Relaxed structures: Ta3SnS6

One point defect at a time was put into Ta3SnS6: Sn vacancy; Ta-on-Sn antisite. The perfect cell has 40 atoms. Its lattice was held, and the atoms relaxed.

Ta3SnS6 (P63/mcm), relaxed in LDA (VASP):
{"group": "P6_3/mcm", "cell": {"a": 5.696, "c": 14.37}, "sites": [["S", "12k", 0, 0.3361, 0.642], ["Sn", "2b", 0, 0, 0], ["Ta", "2a", 0, 0, 0.25], ["Ta", "4c", "1/3", "2/3", 0.25]]}

A neutral Sn vacancy in Ta3SnS6 (P63/mcm), 40-atom cell, relaxed in LDA (VASP):
{"group": "P-31m", "cell": {"a": 5.696, "c": 28.74}, "sites": [["S", "6k", 0, 0.3332, 0.9352], ["S", "6k", 0, 0.3342, 0.3188], ["S", "6k", 0, 0.3351, 0.8272], ["S", "6k", 0, 0.3354, 0.4271], ["Sn", "1b", 0, 0, 0.5], ["Sn", "2e", 0, 0, 0.2441], ["Ta", "2e", 0, 0, 0.1181], ["Ta", "2e", 0, 0, 0.373], ["Ta", "4h", "1/3", "2/3", 0.1182], ["Ta", "4h", "1/3", "2/3", 0.3729]]}

A neutral Ta-on-Sn antisite in Ta3SnS6 (P63/mcm), 40-atom cell, relaxed in LDA (VASP):
{"group": "P-31m", "cell": {"a": 5.696, "c": 28.74}, "sites": [["S", "6k", 0, 0.3337, 0.9463], ["S", "6k", 0, 0.3343, 0.4248], ["S", "6k", 0, 0.3345, 0.8366], ["S", "6k", 0, 0.3362, 0.3161], ["Sn", "1b", 0, 0, 0.5], ["Sn", "2e", 0, 0, 0.2463], ["Ta", "1a", 0, 0, 0], ["Ta", "2e", 0, 0, 0.1093], ["Ta", "2e", 0, 0, 0.3704], ["Ta", "4h", "1/3", "2/3", 0.1087], ["Ta", "4h", "1/3", "2/3", 0.3705]]}
